Relaxed structures: KTaO3

The crystal structure of KTaO3 was changed from Pm-3m to Cmmm, R-3 or P4mm. The composition was held, and the atoms and the lattice relaxed within each structure's symmetry.

KTaO3 (Pm-3m), started as Pm-3m, relaxed in optB88-vdW (SIESTA):
{"group": "Pm-3m", "cell": {"a": 4.015}, "sites": [["K", "1a", 0, 0, 0], ["O", "3c", 0, 0.5, 0.5], ["Ta", "1b", 0.5, 0.5, 0.5]]}

KTaO3 (R-3), relaxed in HSE06 (VASP):
{"group": "R-3", "cell": {"a": 5.44, "c": 18.004}, "sites": [["K", "6c", 0, 0, 0.1387], ["O", "18f", 0.0062, 0.4227, 0.9363], ["Ta", "6c", 0, 0, 0.3414]]}
